Relaxed structures: Ta2NbC3

Films of Ta2NbC3 were cut with (001) or (110) faces. Each has the bulk's composition, and bare surfaces. Indices refer to the conventional cell of the ordered crystal (I4/mmm). On the cubic axes of the simpler crystal in which Nb and Ta aren't told apart, (001) is of the type {100} and (110) is of the type {100}. The in-plane lattice was held at the bulk's, and all atoms relaxed.

The (001) surface of Ta2NbC3 (I4/mmm), 13.4 Å film, relaxed in PBEsol (Quantum ESPRESSO):
12
Lattice="3.1401 0 0 0 3.1401 0 0 0 24.1746" pbc="T T F"
C 1.57 1.57 6.455
Ta 0 0 6.66
C 0 0 8.724
Nb 1.57 1.57 8.785
Ta 0 0 10.932
C 1.57 1.57 11.011
C 0 0 13.164
Ta 1.57 1.57 13.243
Nb 0 0 15.39
C 1.57 1.57 15.451
Ta 1.57 1.57 17.514
C 0 0 17.72

The (110) surface of Ta2NbC3 (I4/mmm), 8.9 Å film, relaxed in PBEsol (Quantum ESPRESSO):
24
Lattice="4.4407 0 0 -2.2204 6.6687 0 0 0 19.6638" pbc="T T F"
C 0 0 6.432
C 2.22 2.236 6.459
C 0 4.433 6.459
Nb 2.22 0 6.624
Ta 0 2.224 6.64
Ta 2.22 4.445 6.64
C 2.22 0 8.66
C 0 2.245 8.679
C 2.22 4.424 8.679
Nb 0 0 8.792
Ta 2.22 2.186 8.787
Ta 0 4.483 8.787
Nb 2.22 0 10.872
Ta 0 2.186 10.877
Ta 2.22 4.483 10.877
C 0 0 11.004
C 2.22 2.245 10.985
C 0 4.424 10.985
Nb 0 0 13.04
Ta 2.22 2.224 13.024
Ta 0 4.445 13.024
C 2.22 0 13.232
C 0 2.236 13.204
C 2.22 4.433 13.204
